Relaxed structures: Ga4PAs2Sb

One point defect at a time was put into Ga4PAs2Sb: P vacancy; Ga vacancy (next to 2 As and 2 Sb); Ga vacancy (next to 2 As, 1 P and 1 Sb). The perfect cell has 32 atoms. Its lattice was held, and the atoms relaxed.

A neutral P vacancy in Ga4PAs2Sb (Amm2), 32-atom cell, relaxed in r2SCAN:
{"group": "Imm2", "cell": {"a": 8.118, "b": 16.21, "c": 11.462}, "sites": [["As", "8e", 0.2435, 0.1252, 0.123], ["As", "8e", 0.2484, 0.3797, 0.1267], ["Ga", "4c", 0.1868, 0.5, 0.2665], ["Ga", "4c", 0.24, 0, 0.2475], ["Ga", "4d", 0, 0.1202, 0.9975], ["Ga", "4d", 0, 0.1214, 0.4976], ["Ga", "4d", 0, 0.3518, 0.5134], ["Ga", "4d", 0, 0.3733, 0.0106], ["Ga", "8e", 0.2371, 0.2535, 0.2442], ["P", "2a", 0, 0, 0.3704], ["P", "4d", 0, 0.2462, 0.3702], ["Sb", "2a", 0, 0, 0.854], ["Sb", "2b", 0, 0.5, 0.8761], ["Sb", "4d", 0, 0.2506, 0.8716]]}

A neutral P vacancy in Ga4PAs2Sb (Amm2), 32-atom cell, relaxed in PBEsol:
{"group": "Imm2", "cell": {"a": 8.105, "b": 16.162, "c": 11.453}, "sites": [["As", "8e", 0.244, 0.1249, 0.1219], ["As", "8e", 0.2493, 0.3809, 0.1285], ["Ga", "4c", 0.1829, 0.5, 0.271], ["Ga", "4c", 0.2403, 0, 0.2476], ["Ga", "4d", 0, 0.119, 0.997], ["Ga", "4d", 0, 0.1213, 0.4979], ["Ga", "4d", 0, 0.3545, 0.5088], ["Ga", "4d", 0, 0.3732, 0.0127], ["Ga", "8e", 0.2373, 0.2531, 0.2436], ["P", "2a", 0, 0, 0.3703], ["P", "4d", 0, 0.2456, 0.3694], ["Sb", "2a", 0, 0, 0.8499], ["Sb", "2b", 0, 0.5, 0.877], ["Sb", "4d", 0, 0.2509, 0.8719]]}

A neutral Ga vacancy (next to 2 As and 2 Sb) in Ga4PAs2Sb (Amm2), 32-atom cell, relaxed in r2SCAN:
{"group": "Imm2", "cell": {"a": 8.118, "b": 16.21, "c": 11.462}, "sites": [["As", "4c", 0.234, 0, 0.112], ["As", "4c", 0.2497, 0, 0.6236], ["As", "8e", 0.2465, 0.2498, 0.6274], ["Ga", "2a", 0, 0, 0.4919], ["Ga", "2b", 0, 0.5, 0.0078], ["Ga", "2b", 0, 0.5, 0.5], ["Ga", "4d", 0, 0.2422, 0.0129], ["Ga", "4d", 0, 0.2504, 0.4926], ["Ga", "8e", 0.2342, 0.121, 0.2428], ["Ga", "8e", 0.2408, 0.377, 0.252], ["P", "4d", 0, 0.125, 0.372], ["P", "4d", 0, 0.376, 0.3744], ["Sb", "4d", 0, 0.0986, 0.891], ["Sb", "4d", 0, 0.3706, 0.8718]]}

A neutral Ga vacancy (next to 2 As and 2 Sb) in Ga4PAs2Sb (Amm2), 32-atom cell, relaxed in PBEsol:
{"group": "Imm2", "cell": {"a": 8.105, "b": 16.162, "c": 11.453}, "sites": [["As", "4c", 0.2271, 0, 0.1062], ["As", "4c", 0.2481, 0, 0.6254], ["As", "8e", 0.2464, 0.2491, 0.6275], ["Ga", "2a", 0, 0, 0.4918], ["Ga", "2b", 0, 0.5, 0.0097], ["Ga", "2b", 0, 0.5, 0.4997], ["Ga", "4d", 0, 0.2449, 0.0118], ["Ga", "4d", 0, 0.2503, 0.4926], ["Ga", "8e", 0.2321, 0.1204, 0.2407], ["Ga", "8e", 0.2431, 0.3768, 0.2545], ["P", "4d", 0, 0.1249, 0.3716], ["P", "4d", 0, 0.376, 0.3749], ["Sb", "4d", 0, 0.0984, 0.8974], ["Sb", "4d", 0, 0.3726, 0.8689]]}

A neutral Ga vacancy (next to 2 As, 1 P and 1 Sb) in Ga4PAs2Sb (Amm2), 32-atom cell, relaxed in r2SCAN:
31
Lattice="0 8.118 0 8.1049 -4.059 -5.7309 -8.1049 4.059 -5.7309" pbc="T T T"
Ga 0.069 7.943 -11.146
As 0.001 1.967 -10.005
As 0.07 5.874 -9.833
Ga -2.043 1.872 -8.613
Ga 2.026 1.968 -8.555
Ga -2.08 6.194 -8.642
Sb 2.026 4.533 -7.68
P 2.026 0.041 -7.167
P 6.062 -0.029 -7.166
P -2.01 8.089 -7.166
Sb -6.079 4.035 -7.136
Sb -2.117 4.026 -7.137
P -6.079 8.102 -7.137
Ga 0.064 0.07 -5.812
Ga 3.988 0.07 -5.812
Ga 0.096 4.185 -5.772
Ga 3.956 4.185 -5.772
Ga -4.015 8.071 -5.774
Ga -4.122 3.884 -5.415
As 0.049 2.136 -4.372
As 4.004 2.136 -4.372
As 4.037 -1.984 -4.318
As -4.053 6.026 -4.274
As 0.016 6.134 -4.318
As -4.123 9.933 -4.102
Ga -1.973 2.135 -2.912
Ga 2.026 2.167 -2.881
Ga -2.009 5.931 -2.883
Ga 2.026 5.946 -2.879
Sb -1.936 8.085 -1.406
Ga -0.037 4.012 -0.043

A neutral Ga vacancy (next to 2 As, 1 P and 1 Sb) in Ga4PAs2Sb (Amm2), 32-atom cell, relaxed in PBEsol:
31
Lattice="0 8.1053 0 8.081 -4.0527 -5.7266 -8.081 4.0527 -5.7266" pbc="T T T"
Ga 0.073 7.937 -11.119
As 0.01 1.982 -9.985
As 0.102 5.866 -9.815
Ga -2.064 6.186 -8.651
Ga -2.037 1.867 -8.6
Ga 2.02 1.985 -8.504
Sb 2.02 4.597 -7.695
P 2.02 -0.015 -7.191
P 6.043 -0.036 -7.161
P -2.002 8.07 -7.161
Sb -6.061 4.034 -7.132
Sb -2.114 4.027 -7.128
P -6.061 8.087 -7.132
Ga 0.068 0.054 -5.817
Ga 3.973 0.054 -5.817
Ga 0.114 4.165 -5.775
Ga 3.927 4.165 -5.775
Ga -4.004 8.067 -5.773
Ga -4.113 3.885 -5.393
As 0.047 2.12 -4.381
As 3.994 2.12 -4.381
As 4.026 -1.988 -4.316
As -4.05 6.034 -4.259
As 0.014 6.118 -4.316
As -4.143 9.918 -4.088
Ga -1.977 2.133 -2.924
Ga 2.02 2.163 -2.885
Ga -2.004 5.92 -2.874
Ga 2.02 5.933 -2.875
Sb -1.926 8.079 -1.402
Ga -0.037 4.015 -0.046
